Relaxed structures: CoPt3

The outermost plane of Co on both faces of a (111) film of CoPt3 was replaced by Ti, Fe or Zn. The film has 20 atoms in its cell. They relaxed, at the in-plane lattice that an earlier step gave it.

A (111) film of CoPt3, about 11 Å thick, spin-polarized, relaxed in PBEsol:
20
Lattice="5.4173 0 0 -2.7086 4.6915 0 0 0 21.8464" pbc="T T F"
Pt 0 1.583 6.503
Pt -1.338 3.9 6.503
Pt 1.338 3.9 6.503
Co 2.709 1.564 6.593
Co 0 3.128 8.649
Pt 1.352 0.78 8.732
Pt 4.066 0.78 8.732
Pt 2.709 3.131 8.732
Co 0 0 10.923
Pt 2.709 0 10.923
Pt -1.354 2.346 10.923
Pt 1.354 2.346 10.923
Pt 0 1.561 13.114
Pt -1.357 3.911 13.114
Pt 1.357 3.911 13.114
Co 2.709 1.564 13.197
Pt 1.371 0.792 15.343
Pt 4.046 0.792 15.343
Co 0 3.128 15.254
Pt 2.709 3.108 15.343

A (111) film of CoPt3, about 11 Å thick, spin-polarized, relaxed in r2SCAN:
20
Lattice="5.4173 0 0 -2.7086 4.6915 0 0 0 21.8464" pbc="T T F"
Pt 0 1.581 6.428
Pt -1.339 3.901 6.428
Pt 1.339 3.901 6.428
Co 2.709 1.564 6.497
Co 0 3.128 8.589
Pt 1.351 0.78 8.706
Pt 4.066 0.78 8.706
Pt 2.709 3.131 8.706
Co 0 0 10.923
Pt 2.709 0 10.923
Pt -1.354 2.346 10.923
Pt 1.354 2.346 10.923
Pt 0 1.56 13.14
Pt -1.357 3.911 13.14
Pt 1.357 3.911 13.14
Co 2.709 1.564 13.257
Co 0 3.128 15.35
Pt 1.369 0.791 15.418
Pt 4.048 0.791 15.418
Pt 2.709 3.11 15.418

A (111) film of CoPt3, about 11 Å thick, with Ti for the outermost Co, spin-polarized, relaxed in PBEsol:
20
Lattice="5.4173 0 0 -2.7086 4.6915 0 0 0 21.84" pbc="T T F"
Pt 0 1.59 6.464
Ti 2.709 1.564 6.514
Pt -1.331 3.896 6.464
Pt 1.331 3.896 6.464
Co 0 3.128 8.633
Pt 1.353 0.781 8.702
Pt 4.064 0.781 8.702
Pt 2.709 3.129 8.702
Co 0 0 10.92
Pt 2.709 0 10.92
Pt -1.354 2.346 10.92
Pt 1.354 2.346 10.92
Pt 0 1.563 13.138
Pt -1.355 3.91 13.138
Pt 1.355 3.91 13.138
Co 2.709 1.564 13.207
Ti 0 3.128 15.326
Pt 1.377 0.795 15.376
Pt 4.04 0.795 15.376
Pt 2.709 3.101 15.376

A (111) film of CoPt3, about 11 Å thick, with Ti for the outermost Co, spin-polarized, relaxed in r2SCAN:
20
Lattice="5.4173 0 0 -2.7086 4.6915 0 0 0 21.84" pbc="T T F"
Pt 0 1.588 6.382
Pt -1.333 3.897 6.382
Pt 1.333 3.897 6.382
Ti 2.709 1.564 6.489
Co 0 3.128 8.59
Pt 1.352 0.781 8.667
Pt 4.065 0.781 8.667
Pt 2.709 3.13 8.667
Co 0 0 10.92
Pt 2.709 0 10.92
Pt -1.354 2.346 10.92
Pt 1.354 2.346 10.92
Pt 0 1.562 13.173
Co 2.709 1.564 13.25
Pt -1.356 3.911 13.173
Pt 1.356 3.911 13.173
Ti 0 3.128 15.351
Pt 1.376 0.794 15.458
Pt 4.042 0.794 15.458
Pt 2.709 3.103 15.458

A (111) film of CoPt3, about 11 Å thick, with Fe for the outermost Co, spin-polarized, relaxed in PBEsol:
20
Lattice="5.4173 0 0 -2.7086 4.6915 0 0 0 21.84" pbc="T T F"
Pt 0 1.586 6.49
Fe 2.709 1.564 6.543
Pt -1.335 3.899 6.49
Pt 1.335 3.899 6.49
Co 0 3.128 8.64
Pt 1.352 0.781 8.721
Pt 4.065 0.781 8.721
Pt 2.709 3.13 8.721
Co 0 0 10.92
Pt 2.709 0 10.92
Pt -1.354 2.346 10.92
Pt 1.354 2.346 10.92
Pt 0 1.561 13.119
Pt -1.357 3.911 13.119
Pt 1.357 3.911 13.119
Co 2.709 1.564 13.2
Fe 0 3.128 15.297
Pt 1.373 0.793 15.35
Pt 4.044 0.793 15.35
Pt 2.709 3.106 15.35

A (111) film of CoPt3, about 11 Å thick, with Fe for the outermost Co, spin-polarized, relaxed in r2SCAN:
20
Lattice="5.4173 0 0 -2.7086 4.6915 0 0 0 21.84" pbc="T T F"
Pt 0 1.584 6.411
Pt -1.337 3.899 6.411
Pt 1.337 3.899 6.411
Fe 2.709 1.564 6.507
Co 0 3.128 8.601
Pt 1.351 0.78 8.687
Pt 4.066 0.78 8.687
Pt 2.709 3.131 8.687
Co 0 0 10.92
Pt 2.709 0 10.92
Pt -1.354 2.346 10.92
Pt 1.354 2.346 10.92
Pt 0 1.56 13.153
Co 2.709 1.564 13.239
Pt -1.357 3.911 13.153
Pt 1.357 3.911 13.153
Fe 0 3.128 15.333
Pt 1.372 0.792 15.429
Pt 4.045 0.792 15.429
Pt 2.709 3.107 15.429

A (111) film of CoPt3, about 11 Å thick, with Zn for the outermost Co, spin-polarized, relaxed in PBEsol:
20
Lattice="5.4173 0 0 -2.7086 4.6915 0 0 0 21.84" pbc="T T F"
Zn 2.709 1.564 6.374
Pt 0 1.584 6.501
Pt -1.337 3.899 6.501
Pt 1.337 3.899 6.501
Co 0 3.128 8.645
Pt 1.351 0.78 8.734
Pt 4.066 0.78 8.734
Pt 2.709 3.132 8.734
Co 0 0 10.92
Pt 2.709 0 10.92
Pt -1.354 2.346 10.92
Pt 1.354 2.346 10.92
Pt 0 1.56 13.106
Pt -1.358 3.912 13.106
Pt 1.358 3.912 13.106
Co 2.709 1.564 13.195
Pt 1.372 0.792 15.339
Pt 4.045 0.792 15.339
Pt 2.709 3.107 15.339
Zn 0 3.128 15.466

A (111) film of CoPt3, about 11 Å thick, with Zn for the outermost Co, spin-polarized, relaxed in r2SCAN:
20
Lattice="5.4173 0 0 -2.7086 4.6915 0 0 0 21.84" pbc="T T F"
Zn 2.709 1.564 6.329
Pt 0 1.583 6.42
Pt -1.338 3.9 6.42
Pt 1.338 3.9 6.42
Co 0 3.128 8.587
Pt 1.353 0.781 8.698
Pt 4.065 0.781 8.698
Pt 2.709 3.13 8.698
Co 0 0 10.92
Pt 2.709 0 10.92
Pt -1.354 2.346 10.92
Pt 1.354 2.346 10.92
Pt 0 1.562 13.142
Pt -1.356 3.911 13.142
Pt 1.356 3.911 13.142
Co 2.709 1.564 13.253
Pt 1.371 0.791 15.42
Pt 4.046 0.791 15.42
Pt 2.709 3.109 15.42
Zn 0 3.128 15.511
